Relaxed structures: Ba2ZrO4

In Ba2ZrO4, one Ba atom in 10 was replaced by Rb, Lu or Hf. All runs used one cell of 35 atoms, in which the atoms and the lattice relaxed.

Rb substituting for Ba in Ba2ZrO4 (I4/mmm), 1 in 10, spin-polarized, relaxed in r2SCAN:
{"group": "I4", "cell": {"a": 9.393, "c": 13.486}, "sites": [["Ba", "2a", 0, 0, 0.7549], ["Ba", "8c", 0.0981, 0.7017, 0.2524], ["Ba", "8c", 0.0991, 0.6984, 0.5474], ["O", "2a", 0, 0, 0.2498], ["O", "2a", 0, 0, 0.5603], ["O", "4b", 0, 0.5, 0.3939], ["O", "8c", 0.0982, 0.2009, 0.4011], ["O", "8c", 0.0996, 0.6818, 0.0558], ["O", "8c", 0.1025, 0.2044, 0.898], ["O", "8c", 0.1029, 0.6993, 0.7428], ["Rb", "2a", 0, 0, 0.0502], ["Zr", "2a", 0, 0, 0.4021], ["Zr", "8c", 0.0998, 0.7015, 0.9011]]}

Rb substituting for Ba in Ba2ZrO4 (I4/mmm), 1 in 10, spin-polarized, relaxed in PBEsol:
{"group": "I4", "cell": {"a": 9.341, "c": 13.328}, "sites": [["Ba", "2a", 0, 0, 0.7553], ["Ba", "8c", 0.0984, 0.7017, 0.2529], ["Ba", "8c", 0.0985, 0.6983, 0.5473], ["O", "2a", 0, 0, 0.2488], ["O", "2a", 0, 0, 0.5615], ["O", "4b", 0, 0.5, 0.3927], ["O", "8c", 0.0979, 0.201, 0.4012], ["O", "8c", 0.0999, 0.6803, 0.0569], ["O", "8c", 0.1028, 0.2049, 0.8981], ["O", "8c", 0.1042, 0.7002, 0.7418], ["Rb", "2a", 0, 0, 0.0496], ["Zr", "2a", 0, 0, 0.4024], ["Zr", "8c", 0.0994, 0.7009, 0.9011]]}

Lu substituting for Ba in Ba2ZrO4 (I4/mmm), 1 in 10, spin-polarized, relaxed in r2SCAN:
{"group": "I4", "cell": {"a": 9.381, "c": 13.262}, "sites": [["Ba", "2a", 0, 0, 0.845], ["Ba", "8c", 0.0942, 0.296, 0.3472], ["Ba", "8c", 0.121, 0.302, 0.0541], ["Lu", "2a", 0, 0, 0.5305], ["O", "2a", 0, 0, 0.0391], ["O", "2a", 0, 0, 0.3689], ["O", "4b", 0, 0.5, 0.1728], ["O", "8c", 0.08, 0.2328, 0.5442], ["O", "8c", 0.0941, 0.326, 0.8587], ["O", "8c", 0.0973, 0.7964, 0.194], ["O", "8c", 0.1048, 0.7967, 0.7197], ["Zr", "2a", 0, 0, 0.1909], ["Zr", "8c", 0.095, 0.297, 0.7022]]}

Lu substituting for Ba in Ba2ZrO4 (I4/mmm), 1 in 10, spin-polarized, relaxed in PBEsol:
{"group": "I4", "cell": {"a": 9.333, "c": 13.102}, "sites": [["Ba", "2a", 0, 0, 0.8438], ["Ba", "8c", 0.0933, 0.2964, 0.3471], ["Ba", "8c", 0.1214, 0.3016, 0.0547], ["Lu", "2a", 0, 0, 0.5306], ["O", "2a", 0, 0, 0.0379], ["O", "2a", 0, 0, 0.3679], ["O", "4b", 0, 0.5, 0.1711], ["O", "8c", 0.0804, 0.2323, 0.5435], ["O", "8c", 0.0928, 0.3286, 0.8597], ["O", "8c", 0.0967, 0.7959, 0.1939], ["O", "8c", 0.1052, 0.7965, 0.7205], ["Zr", "2a", 0, 0, 0.1914], ["Zr", "8c", 0.095, 0.2976, 0.7022]]}

Hf substituting for Ba in Ba2ZrO4 (I4/mmm), 1 in 10, spin-polarized, relaxed in r2SCAN:
{"group": "I4", "cell": {"a": 9.358, "c": 13.332}, "sites": [["Ba", "2a", 0, 0, 0.9536], ["Ba", "8c", 0.0955, 0.7054, 0.4517], ["Ba", "8c", 0.1257, 0.7001, 0.7468], ["Hf", "2a", 0, 0, 0.2757], ["O", "2a", 0, 0, 0.4234], ["O", "2a", 0, 0, 0.7621], ["O", "4b", 0, 0.5, 0.1344], ["O", "8c", 0.0699, 0.7857, 0.2546], ["O", "8c", 0.0928, 0.6679, 0.9431], ["O", "8c", 0.0952, 0.2052, 0.6066], ["O", "8c", 0.1079, 0.2051, 0.0768], ["Zr", "2a", 0, 0, 0.6124], ["Zr", "8c", 0.0935, 0.7022, 0.0963]]}

Hf substituting for Ba in Ba2ZrO4 (I4/mmm), 1 in 10, spin-polarized, relaxed in PBEsol:
{"group": "I4", "cell": {"a": 9.314, "c": 13.149}, "sites": [["Ba", "2a", 0, 0, 0.1557], ["Ba", "8c", 0.0944, 0.7048, 0.6519], ["Ba", "8c", 0.1257, 0.7006, 0.946], ["Hf", "2a", 0, 0, 0.4759], ["O", "2a", 0, 0, 0.6253], ["O", "2a", 0, 0, 0.9632], ["O", "4b", 0, 0.5, 0.3362], ["O", "8c", 0.0703, 0.7853, 0.4552], ["O", "8c", 0.0909, 0.6657, 0.1418], ["O", "8c", 0.0943, 0.2058, 0.8062], ["O", "8c", 0.1084, 0.2053, 0.2764], ["Zr", "2a", 0, 0, 0.8116], ["Zr", "8c", 0.0934, 0.7016, 0.2965]]}
